Cubic CaGeSe2 from first principles

CaGeSe2 was built from CaGeTe2 (R-3m) by rearranging the Ca and Ge atoms into a pattern of space group Fd-3m, then replacing Te by Se.

How was it computed?
r2SCAN: meta-GGA DFT (VASP), gave the structure
HSE06: hybrid DFT (VASP), at the r2SCAN geometry
PBEsol: plane-wave DFT (GPAW), relaxed for itself
PET-OMat-S: machine-learned potential, relaxed for itself

Computing times, on virtual CPUs of a shared AMD EPYC server
Method | k-points | One run
r2SCAN (VASP) | 4×4×4 | not given
PBEsol (GPAW) | 4×4×4 | 3.4 min on 2 CPUs
mBJ (VASP) | 4×4×4 | not given
HSE06 (VASP) | 2×2×2 | not given
DD-PBE0 (VASP) | 2×2×2 | not given
PET-OMat-S | n/a | under 1 s on 1 CPU
One run is the wall time to compute the 16-atom cell from scratch, at fixed geometry with those k-points, plus any analysis of its bands, orbitals and charges, which differs between methods. One run of DD-PBE0 (VASP) leaves out the run for its permittivity.

Optical values are for the mean permittivity over polarisations, from direct transitions, broadened by 0.1 eV or more, and lack excitons, local fields and phonons. They have a k-mesh of their own (6×6×6), which can leave them a few per cent off. For HSE06 they come from the transitions of r2SCAN, all moved by the difference between the direct gaps, which can jump by a few tenths of an eV where that gap changes its k-point or its bands. The onset of absorption is not the band gap. In tests on known crystals, it was typically 23% too low in PBEsol and 8% too low in r2SCAN, but 9% too high with the hybrid HSE06. In tests on transparent crystals, the index at 589 nm was typically 11% too high in PBEsol and 6% too high in r2SCAN, and 3 or 4% off with the hybrid HSE06.

Where are the atoms?
Cubic, Fd-3m (No. 227, origin choice 1), with a = 11.636 Å
Ca 16c (0.1250, 0.1250, 0.1250)
Ge 16d (0.1250, 0.1250, 0.6250)
Se 32e (0.1214, 0.1214, 0.3786)

Ca has 6 Se at 2.95 Å; Ge has 6 Se at 2.87 Å.

What does the calculation predict?
Property | Method and value
Band gap (eV) | r2SCAN gives 2.10, HSE06 gives 2.44, PBEsol gives 1.72
Formation energy (eV/atom) | r2SCAN gives −1.161, PBEsol gives −1.079, PET-OMat-S gives −1.064
Volume per atom (Å³) | r2SCAN gives 24.62, PBEsol gives 23.77, PET-OMat-S gives 25.02
Onset of strong absorption (10 per μm), in eV | r2SCAN gives 2.56, HSE06 gives 2.85, PBEsol gives 2.30
Reflectance at 589 nm (%) | r2SCAN gives 34.5, HSE06 gives 30.7, PBEsol gives 38.6
Refractive index at 589 nm | r2SCAN gives 3.85, HSE06 gives 3.48, PBEsol gives 4.25

In r2SCAN the gap is nearly direct; the valence edge is mainly Se p and Ge s; the conduction edge is mainly Ge p and Se s.

What is known of its stability?
At 0 K, PBEsol finds no imaginary vibration at the zone centre.